Relaxed structures: Pb2ZrTiO6

In Pb2ZrTiO6, one Zr atom in 4 was replaced by Y or Sb. All runs used one cell of 40 atoms, in which the atoms and the lattice relaxed.

Pb2ZrTiO6 (Cm), relaxed in r2SCAN:
{"group": "Cm", "cell": {"a": 5.967, "b": 5.805, "c": 7.977, "beta": 90.39}, "sites": [["O", "2a", 0.0886, 0.5, 0.9739], ["O", "2a", 0.0901, 0.5, 0.5001], ["O", "4b", 0.3244, 0.2639, 0.2302], ["O", "4b", 0.3327, 0.2494, 0.7343], ["Pb", "2a", 0.4869, 0.5, 0.9913], ["Pb", "2a", 0.4877, 0.5, 0.5117], ["Ti", "2a", 0.0188, 0.5, 0.7402], ["Zr", "2a", 0.0427, 0.5, 0.2406]]}

Y substituting for Zr in Pb2ZrTiO6 (Cm), 1 in 4, relaxed in r2SCAN:
40
Lattice="0.2406 8.4502 -0.0527 -8.4536 -0.0511 0.0279 -4.0669 4.2617 7.9194" pbc="T T T"
Pb 0.026 4.172 0.074
Pb -4.109 8.401 0.062
O -5.88 2.534 0.212
O -1.62 2.512 0.192
O -5.806 6.793 0.179
O -1.467 6.848 0.245
Pb -4.213 4.164 0.253
O -3.75 2.544 2.017
O -5.826 4.668 2.01
O -1.605 4.665 2.028
Ti -1.85 6.479 2.028
O -3.659 6.764 2.022
Ti -6.22 2.206 2.083
Ti -1.955 2.253 2.065
O -8.024 2.497 2.121
Ti -6.078 6.469 2.053
O -7.871 6.728 2.149
O -5.729 8.847 2.074
O -1.496 8.905 2.115
Pb -8.302 8.39 3.846
O -5.809 2.613 3.859
O -9.974 6.756 3.948
O -5.696 6.756 3.931
Pb -4.045 8.402 3.921
O -10.119 2.582 3.971
Pb -8.436 4.196 3.961
Pb -4.164 4.223 4.043
O -5.69 4.626 6.034
Zr -10.168 6.572 6.034
Zr -5.985 6.621 6.013
O -7.981 6.737 6.035
O -3.715 6.764 6.043
O -5.573 8.673 6.034
O -9.954 8.755 6.029
Zr -10.025 10.754 6.001
Y -5.845 10.8 5.986
O -7.965 11.12 6.027
O -3.56 11.144 5.987
O -10.072 4.569 6.078
Pb -4.128 4.269 7.912

Y substituting for Zr in Pb2ZrTiO6 (Cm), 1 in 4, relaxed in PBEsol:
40
Lattice="0.234 8.3866 -0.0548 -8.3899 -0.0459 0.0302 -4.0409 4.2299 7.8949" pbc="T T T"
Pb -0.041 0.027 0.008
Pb 0.042 4.151 0.097
Pb -4.072 8.358 0.084
O -5.844 2.511 0.205
O -1.617 2.487 0.186
O -5.773 6.737 0.174
O -1.459 6.799 0.238
Pb -4.17 4.148 0.25
O -3.746 2.512 2.006
O -5.801 4.614 2
O -1.607 4.613 2.008
Ti -6.035 6.419 2.047
Ti -1.84 6.431 2.018
O -3.652 6.705 2.002
Ti -6.165 2.202 2.081
Ti -1.947 2.238 2.06
O -7.975 2.48 2.112
O -7.831 6.671 2.14
O -5.694 8.774 2.063
O -1.501 8.824 2.104
Pb -8.236 8.341 3.848
O -5.769 2.595 3.857
O -9.917 6.698 3.936
O -5.662 6.698 3.918
Pb -4.008 8.356 3.921
O -10.055 2.564 3.961
Pb -8.36 4.181 3.963
Pb -4.116 4.212 4.048
O -5.647 4.592 6.009
Zr -10.096 6.528 6.016
Zr -5.94 6.579 5.995
O -7.933 6.694 6.007
O -3.703 6.706 6.02
O -5.522 8.615 6.002
O -9.882 8.687 6.001
Zr -9.953 10.682 5.983
Y -5.8 10.729 5.97
O -7.907 11.054 5.995
O -3.542 11.065 5.96
O -10.009 4.529 6.056

Sb substituting for Zr in Pb2ZrTiO6 (Cm), 1 in 4, relaxed in r2SCAN:
40
Lattice="0.2073 8.3082 -0.0531 -8.3109 -0.021 0.0287 -4.0143 4.2038 7.9732" pbc="T T T"
Pb -8.268 4.152 0.141
Pb -4.105 4.158 0.08
Pb -3.998 8.305 0.1
O -5.804 2.497 0.194
O -1.639 2.495 0.185
O -5.713 6.661 0.173
O -1.524 6.683 0.159
Pb -8.142 8.317 0.209
O -1.494 8.734 2.046
Ti -6.088 2.226 2.082
Ti -1.929 2.241 2.075
O -7.901 2.487 2.115
O -3.737 2.5 2.094
O -5.761 4.57 2.088
O -1.607 4.57 2.066
Ti -5.979 6.383 2.063
Ti -1.831 6.387 2.058
O -7.789 6.651 2.081
O -3.643 6.652 2.06
O -5.659 8.715 2.068
Pb -4.073 4.201 3.887
Pb -3.996 8.353 3.93
O -9.946 2.523 4.005
O -5.764 2.548 3.989
Pb -8.231 4.164 3.971
O -9.836 6.671 3.981
O -5.675 6.675 3.964
Pb -8.138 8.332 3.99
Zr -9.927 10.66 6.042
Sb -5.733 10.69 6.033
O -3.623 10.818 6.037
O -9.877 4.487 6.107
O -5.765 4.488 6.084
Zr -10.03 6.488 6.067
Zr -5.857 6.498 6.054
O -7.863 6.7 6.087
O -3.717 6.707 6.072
O -9.769 8.65 6.081
O -5.633 8.659 6.068
O -7.761 10.835 6.062

Sb substituting for Zr in Pb2ZrTiO6 (Cm), 1 in 4, relaxed in PBEsol:
40
Lattice="0.2102 8.2708 -0.055 -8.2735 -0.0247 0.0307 -3.9964 4.181 7.9403" pbc="T T T"
Pb -4.077 4.145 0.102
Pb -3.973 8.279 0.113
O -5.782 2.478 0.191
O -1.628 2.474 0.181
Pb -8.216 4.132 0.156
O -5.693 6.631 0.169
O -1.51 6.655 0.169
Pb -8.089 8.288 0.209
Ti -1.82 6.357 2.05
O -3.634 6.611 2.047
O -1.493 8.682 2.043
Ti -6.062 2.21 2.076
Ti -1.92 2.227 2.069
O -7.876 2.463 2.103
O -3.73 2.481 2.07
O -5.738 4.535 2.064
O -1.607 4.538 2.053
Ti -5.952 6.35 2.056
O -7.763 6.608 2.079
O -5.639 8.662 2.054
Pb -4.041 4.192 3.883
O -5.644 6.629 3.946
Pb -3.96 8.311 3.929
O -9.913 2.509 3.989
O -5.735 2.536 3.957
Pb -8.194 4.156 3.972
O -9.796 6.629 3.966
Pb -8.091 8.297 3.982
Zr -9.977 6.459 6.047
Zr -5.826 6.471 6.031
O -3.697 6.677 6.036
O -9.724 8.602 6.047
O -5.601 8.602 6.033
Zr -9.872 10.609 6.019
Sb -5.702 10.639 6.006
O -7.737 10.785 6.026
O -3.595 10.774 6.006
O -9.828 4.461 6.074
O -5.73 4.472 6.055
O -7.828 6.664 6.052
